Relaxed structures: Rb2CdNiF6

One point defect at a time was put into Rb2CdNiF6: Ni vacancy; Cd-on-Ni antisite. The perfect cell has 40 atoms. Its lattice was held, and the atoms relaxed.

Rb2CdNiF6 (Fm-3m), spin-polarized, not the ground state, relaxed in PBEsol:
{"group": "Fm-3m", "cell": {"a": 8.441}, "sites": [["Cd", "4a", 0, 0, 0], ["F", "24e", 0, 0, 0.2625], ["Ni", "4b", 0, 0, 0.5], ["Rb", "8c", 0.25, 0.25, 0.25]]}

A neutral Ni vacancy in Rb2CdNiF6 (Fm-3m), 40-atom cell, spin-polarized, not the ground state, relaxed in PBEsol:
{"group": "Pm-3m", "cell": {"a": 8.441}, "sites": [["Cd", "1a", 0, 0, 0], ["Cd", "3c", 0, 0.5, 0.5], ["F", "6e", 0, 0, 0.2635], ["F", "6f", 0.2394, 0.5, 0.5], ["F", "12h", 0, 0.2243, 0.5], ["Ni", "3d", 0, 0, 0.5], ["Rb", "8g", 0.2611, 0.2611, 0.2611]]}

A neutral Cd-on-Ni antisite in Rb2CdNiF6 (Fm-3m), 40-atom cell, spin-polarized, not the ground state, relaxed in PBEsol:
40
Lattice="0 0 8.4406 8.4406 0 0 0 8.4406 0" pbc="T T T"
F 2.201 0.014 0.02
Ni 4.215 0.003 0.006
Cd 8.435 0.003 0.006
F 8.422 2.209 0.005
Cd 4.215 4.223 0.006
Ni 8.435 4.223 0.006
F 0.007 6.237 0.007
F 4.203 6.453 0.059
F 6.446 4.231 0.167
F 4.224 0.051 1.996
Rb 6.361 2.044 2.037
F 0.149 4.227 1.996
Rb 2.062 2.049 2.068
F 3.941 4.156 2.099
Rb 2.074 6.361 2.089
Rb 6.379 6.367 2.069
F 8.425 8.436 2.212
F 6.342 3.954 4
F 4.508 6.351 4.147
Cd 4.215 0.003 4.226
Ni 8.435 0.003 4.226
F 6.446 0.183 4.235
F 0.167 1.992 4.226
Cd 4.215 4.223 4.226
Cd 8.435 4.223 4.226
F 8.262 6.454 4.226
F 1.983 8.263 4.218
F 3.921 2.096 4.306
F 2.087 4.492 4.453
F 0.004 0.011 6.24
Rb 2.05 2.08 6.383
Rb 6.355 2.086 6.364
F 4.488 4.29 6.354
Rb 2.068 6.402 6.416
Rb 6.367 6.397 6.385
F 8.28 4.219 6.457
F 4.205 8.395 6.456
F 1.983 4.216 8.286
F 4.226 1.993 8.394
F 6.228 8.432 8.432
